Relaxed structures: Al2PAs

Hydrostatic pressure was applied to Al2PAs. The atoms and the lattice relaxed at each pressure.

Al2PAs (Cm), at 1.5 GPa, relaxed in PBEsol (GPAW):
{"group": "Cm", "cell": {"a": 12.999, "b": 3.924, "c": 6.789, "beta": 100.06}, "sites": [["Al", "2a", 0.004, 0, 0.0082], ["Al", "2a", 0.2476, 0.5, 0.2567], ["Al", "2a", 0.2525, 0, 0.7433], ["Al", "2a", 0.4961, 0, 0.4919], ["As", "2a", 0.0619, 0, 0.6852], ["As", "2a", 0.3136, 0.5, 0.9411], ["P", "2a", 0.0631, 0.5, 0.1899], ["P", "2a", 0.3113, 0, 0.4337]]}

Al2PAs (Cm), at 3 GPa, relaxed in PBEsol (GPAW):
{"group": "Cm", "cell": {"a": 12.926, "b": 3.902, "c": 6.75, "beta": 100.07}, "sites": [["Al", "2a", 0.004, 0, 0.0082], ["Al", "2a", 0.2475, 0.5, 0.2567], ["Al", "2a", 0.2526, 0, 0.7433], ["Al", "2a", 0.4961, 0, 0.4919], ["As", "2a", 0.0619, 0, 0.6853], ["As", "2a", 0.3136, 0.5, 0.9412], ["P", "2a", 0.063, 0.5, 0.1898], ["P", "2a", 0.3112, 0, 0.4336]]}

Al2PAs (Cm), at 6 GPa, relaxed in PBEsol (GPAW):
{"group": "Cm", "cell": {"a": 12.794, "b": 3.863, "c": 6.681, "beta": 100.07}, "sites": [["Al", "2a", 0.0041, 0, 0.0082], ["Al", "2a", 0.2475, 0.5, 0.2568], ["Al", "2a", 0.2526, 0, 0.7433], ["Al", "2a", 0.496, 0, 0.4919], ["As", "2a", 0.062, 0, 0.6853], ["As", "2a", 0.3136, 0.5, 0.9414], ["P", "2a", 0.063, 0.5, 0.1897], ["P", "2a", 0.3112, 0, 0.4334]]}
